Relaxed structures: Ga3Al5P8

One point defect at a time was put into Ga3Al5P8: Al-on-P antisite (site 7 of 8); Ga vacancy (site 1 of 3); Ga vacancy (site 3 of 3). The perfect cell has 48 atoms. Its lattice was held, and the atoms relaxed.

A neutral Al-on-P antisite (site 7 of 8) in Ga3Al5P8 (R3m), 48-atom cell, relaxed in r2SCAN:
48
Lattice="5.802 3.3498 0 0 6.6996 0 -1.934 1.1166 25.2581" pbc="T T T"
Al 1.93 3.374 0.081
Al 3.88 6.693 0.076
Al 5.779 10.041 0.081
P 0.007 2.229 0.846
P 1.93 5.6 0.848
P 3.851 8.928 0.848
Ga 0.001 2.232 3.196
Ga 1.931 5.591 3.198
Ga 3.86 8.931 3.198
P -0.003 4.468 3.97
P 3.866 4.468 3.97
P 1.931 7.818 3.984
Al -0.001 4.466 6.324
Al 3.868 4.467 6.324
Al 1.933 7.817 6.333
P 1.934 3.352 7.096
P -0.002 6.698 7.096
P 3.868 6.699 7.096
Ga 1.937 3.351 9.445
Ga 0 6.697 9.445
Ga 3.869 6.699 9.446
P 0.002 2.232 10.215
P 1.935 5.583 10.225
P 3.869 8.932 10.225
Al 0.004 2.231 12.563
Al 1.937 5.581 12.578
Al 3.871 8.931 12.578
P 0.003 4.458 13.348
P 3.877 4.468 13.348
P 1.933 7.817 13.351
Al 0.005 4.454 15.704
Al 3.882 4.468 15.704
Al 1.933 7.817 15.708
P 1.956 3.357 16.482
P 0.005 6.677 16.482
P 3.86 6.704 16.488
Al 2.028 3.399 18.832
Al 0.004 6.593 18.832
Al 3.778 6.752 18.84
P 1.938 5.58 19.762
P 3.872 8.931 19.762
Al 0.011 2.227 19.874
Ga 1.929 5.586 22.174
Ga 3.863 8.936 22.174
Ga -0.013 2.241 22.265
P -0.006 4.497 22.986
P 3.839 4.456 22.986
P 1.948 7.808 22.98

A neutral Al-on-P antisite (site 7 of 8) in Ga3Al5P8 (R3m), 48-atom cell, relaxed in PBEsol:
48
Lattice="5.794 3.3452 0 0 6.6904 0 -1.9313 1.1151 25.1935" pbc="T T T"
Al 1.928 3.371 0.08
Al 3.878 6.681 0.076
Al 5.77 10.025 0.08
P 0.011 2.224 0.844
P 1.928 5.595 0.847
P 3.844 8.913 0.847
Ga 0.003 2.228 3.189
Ga 1.929 5.583 3.191
Ga 3.855 8.918 3.191
P -0.002 4.461 3.955
P 3.861 4.461 3.955
P 1.929 7.807 3.972
Al 0 4.46 6.306
Al 3.863 4.461 6.306
Al 1.93 7.806 6.318
P 1.932 3.348 7.078
P -0.002 6.688 7.078
P 3.863 6.69 7.078
Ga 1.934 3.347 9.422
Ga 0 6.687 9.422
Ga 3.863 6.69 9.423
P 0.002 2.229 10.183
P 1.932 5.576 10.196
P 3.863 8.92 10.196
Al 0.003 2.228 12.527
Al 1.934 5.574 12.546
Al 3.865 8.919 12.546
P 0.002 4.451 13.312
P 3.872 4.463 13.312
P 1.929 7.807 13.315
Al 0.004 4.447 15.665
Al 3.876 4.464 15.665
Al 1.928 7.808 15.668
P 1.952 3.353 16.44
P 0.004 6.668 16.44
P 3.852 6.696 16.446
Al 2.023 3.393 18.787
Al 0.004 6.588 18.787
Al 3.775 6.741 18.795
P 1.934 5.572 19.716
P 3.867 8.92 19.716
Al 0.008 2.225 19.829
Ga 1.927 5.577 22.114
Ga 3.859 8.923 22.114
Ga -0.011 2.236 22.223
P 3.834 4.448 22.924
P -0.004 4.491 22.924
P 1.948 7.796 22.917

A neutral Ga vacancy (site 1 of 3) in Ga3Al5P8 (R3m), 48-atom cell, relaxed in r2SCAN:
47
Lattice="5.802 3.3498 0 0 6.6996 0 -1.934 1.1166 25.2581" pbc="T T T"
Al 1.933 3.38 0.073
Al 0.025 6.685 0.072
Al 3.841 6.685 0.073
P -0.001 2.234 0.794
P 3.867 8.933 0.794
P 1.933 5.584 0.883
Ga 0 2.233 3.159
Ga 3.868 8.933 3.159
P 0.085 4.515 3.878
P 3.783 4.515 3.879
P 1.934 7.718 3.878
Al 0.018 4.475 6.247
Al 3.853 4.475 6.247
Al 1.935 7.796 6.247
P 1.935 3.342 7.061
P -0.005 6.702 7.061
P 3.875 6.702 7.061
Ga 1.935 3.345 9.43
Ga -0.003 6.701 9.431
Ga 3.873 6.702 9.43
P 0.001 2.233 10.236
P 1.935 5.582 10.227
P 3.869 8.932 10.236
Al 0 2.233 12.609
Al 1.934 5.583 12.605
Al 3.868 8.933 12.609
P 0.001 4.467 13.409
P 3.868 4.466 13.409
P 1.934 7.815 13.409
Al 0 4.467 15.789
Al 3.868 4.467 15.789
Al 1.934 7.816 15.789
P 1.934 3.35 16.59
P 0 6.7 16.593
P 3.868 6.7 16.59
Al 1.934 3.35 18.974
Al -0.001 6.7 18.978
Al 3.868 6.7 18.974
P 0 2.236 19.767
P 1.935 5.582 19.766
P 3.866 8.932 19.767
Ga -0.001 2.232 22.146
Ga 1.932 5.584 22.145
Ga 3.868 8.934 22.146
P -0.001 4.474 22.934
P 3.873 4.464 22.934
P 1.927 7.813 22.934

A neutral Ga vacancy (site 1 of 3) in Ga3Al5P8 (R3m), 48-atom cell, relaxed in PBEsol:
47
Lattice="5.794 3.3452 0 0 6.6904 0 -1.9313 1.1151 25.1935" pbc="T T T"
Al 1.931 3.407 0.106
Al 0.053 6.66 0.105
Al 3.809 6.66 0.106
P 0 2.23 0.796
P 3.862 8.921 0.796
P 1.931 5.576 1.046
Ga 0 2.23 3.157
Ga 3.863 8.92 3.157
P 0.141 4.542 3.82
P 3.722 4.541 3.821
P 1.932 7.642 3.82
Al 0.022 4.472 6.193
Al 3.842 4.472 6.193
Al 1.932 7.78 6.193
P 1.932 3.333 7.014
P -0.009 6.695 7.015
P 3.873 6.696 7.014
Ga 1.932 3.338 9.382
Ga -0.005 6.693 9.383
Ga 3.869 6.693 9.382
P 0 2.23 10.188
P 1.932 5.575 10.174
P 3.863 8.92 10.188
Al 0 2.23 12.564
Al 1.932 5.575 12.555
Al 3.863 8.92 12.564
P 0.001 4.461 13.366
P 3.862 4.461 13.366
P 1.931 7.804 13.366
Al 0.001 4.462 15.748
Al 3.862 4.46 15.748
Al 1.93 7.804 15.748
P 1.931 3.345 16.552
P -0.001 6.691 16.558
P 3.863 6.691 16.552
Al 1.931 3.345 18.936
Al -0.001 6.691 18.945
Al 3.863 6.691 18.936
P 0 2.234 19.736
P 1.934 5.574 19.736
P 3.859 8.919 19.736
Ga -0.001 2.232 22.114
Ga 1.932 5.575 22.113
Ga 3.861 8.92 22.114
P 0 4.473 22.903
P 3.873 4.455 22.903
P 1.92 7.799 22.903

A neutral Ga vacancy (site 3 of 3) in Ga3Al5P8 (R3m), 48-atom cell, spin-polarized, relaxed in r2SCAN:
47
Lattice="5.802 3.3498 0 0 6.6996 0 -1.934 1.1166 25.2581" pbc="T T T"
P -0.007 2.237 0.768
P 1.934 5.575 0.768
P 3.875 8.937 0.768
Ga -0.005 2.236 3.133
Ga 1.934 5.578 3.133
Ga 3.873 8.936 3.133
P 0 4.467 3.937
P 3.868 4.466 3.937
P 1.934 7.816 3.926
Al 0 4.466 6.307
Al 3.868 4.466 6.307
Al 1.934 7.816 6.302
P 1.934 3.349 7.096
P 0.001 6.7 7.096
P 3.867 6.7 7.096
Ga 1.934 3.349 9.466
Ga 0.001 6.7 9.466
Ga 3.867 6.7 9.466
P 0 2.233 10.263
P 1.934 5.583 10.261
P 3.868 8.933 10.261
Al 0 2.233 12.636
Al 1.934 5.583 12.634
Al 3.868 8.933 12.634
P 0 4.467 13.431
P 3.867 4.466 13.431
P 1.935 7.816 13.43
Al 0 4.466 15.81
Al 3.869 4.467 15.81
Al 1.933 7.817 15.81
P 1.932 3.349 16.604
P 0 6.702 16.604
P 3.87 6.699 16.604
Al 1.954 3.361 18.995
Al 0 6.677 18.995
Al 3.849 6.711 18.995
P 0 2.233 19.677
P 1.934 5.583 19.772
P 3.868 8.933 19.772
Ga 1.934 5.583 22.146
Ga 3.868 8.933 22.146
P 0 4.352 22.852
P 3.967 4.523 22.852
P 1.835 7.873 22.852
Al -1.918 1.126 25.215
Al 0 4.448 25.215
Al 1.918 7.826 25.215

A neutral Ga vacancy (site 3 of 3) in Ga3Al5P8 (R3m), 48-atom cell, spin-polarized, relaxed in PBEsol:
47
Lattice="5.794 3.3452 0 0 6.6904 0 -1.9313 1.1151 25.1935" pbc="T T T"
P -0.012 2.237 0.728
P 1.93 5.564 0.728
P 3.872 8.927 0.728
Ga -0.007 2.234 3.095
Ga 1.931 5.569 3.094
Ga 3.868 8.924 3.094
P -0.001 4.461 3.901
P 3.862 4.461 3.901
P 1.931 7.806 3.885
Al 0 4.461 6.276
Al 3.862 4.46 6.276
Al 1.931 7.806 6.267
P 1.931 3.344 7.071
P 0.001 6.692 7.071
P 3.861 6.691 7.071
Ga 1.93 3.344 9.443
Ga 0.001 6.692 9.443
Ga 3.862 6.691 9.443
P -0.001 2.231 10.243
P 1.931 5.575 10.237
P 3.863 8.921 10.237
Al 0 2.23 12.624
Al 1.932 5.575 12.615
Al 3.863 8.92 12.615
P 0 4.464 13.418
P 3.86 4.458 13.418
P 1.935 7.803 13.417
Al 0.001 4.464 15.804
Al 3.86 4.458 15.804
Al 1.936 7.803 15.804
P 1.922 3.339 16.6
P 0.001 6.702 16.6
P 3.874 6.684 16.601
Al 1.898 3.324 18.997
Al 0.001 6.73 18.997
Al 3.898 6.67 18.998
P 1.932 5.574 19.71
P 3.864 8.92 19.71
P 0.002 2.229 19.897
Ga 1.931 5.574 22.069
Ga 3.863 8.921 22.069
P 0 4.298 22.73
P 4.003 4.541 22.73
P 1.793 7.885 22.729
Al -1.91 1.128 25.1
Al -0.001 4.435 25.1
Al 1.908 7.819 25.1
